ScNbMn4 (P4/mmm)

ScNbMn4 was derived from ScZrCu4 (P4/mmm) by replacing Zr by Ti, then replacing Cu by Mn, then replacing Ti by Nb.

We optimised the atoms and lattice with plane-wave PBEsol in VASP, keeping the symmetry. For comparison we relaxed it with the machine-learned potential PET-OMat-S.

Computing times, on virtual CPUs of a shared Intel Xeon server
Method | k-points | One run
PBEsol (VASP) | 13×13×4 | 2.2 min on 2 CPUs
RPA@PBEsol (VASP) | n/a | 1.7 h on 16 CPUs
PET-OMat-S | n/a | under 1 s on 1 CPU
One run is the wall time to compute the 6-atom cell from scratch, at fixed geometry with those k-points, plus any analysis of its bands, orbitals and charges, which differs between methods. The RPA's time for a cell covers about twenty starts of its program, on the primitive cell and several k-meshes, which count as one run.

The properties listed below are for a state with no moment on Mn. The formation energy's elemental references include antiferromagnetic fcc Mn. The density of states is a broadened average over interpolated bands, and can be 20% or more from the value at the Fermi level itself.

{"space_group": "P4/mmm (No. 123)", "abc_angstrom": [2.756, 2.756, 10.425], "angles": [90, 90, 90], "sites": [["Sc", "1a", 0, 0, 0], ["Mn", "2g", 0, 0, 0.3089], ["Mn", "2h", 0.5, 0.5, 0.1998], ["Nb", "1d", 0.5, 0.5, 0.5]]}

Method | Formation energy (eV/atom) | Volume per atom (Å³) | Bulk modulus (GPa) | Density of states at E_F (states/eV per atom)
PBEsol | 0.006 | 13.20 | n/a | 1.11
PET-OMat-S | 0.008 | 13.70 | 155 | n/a

It has no band gap in PBEsol, and the states at the Fermi level are mainly Mn d.

At 0 K, PET-OMat-S finds no imaginary vibration in a supercell of 24 atoms. The RPA's numerical error is about 5 meV per atom in a crystal with a clear gap and 15 in one without (40 in a magnetic metal), or at times three times that, so it doesn't resolve smaller differences. Its formation energies count from magnetic elements whose own energies can be 0.1 to 0.2 eV per atom off. In RPA@PBEsol (VASP), at the PBEsol geometry and so with some strain energy, this crystal's formation energy from the elements is 0.072 eV/atom.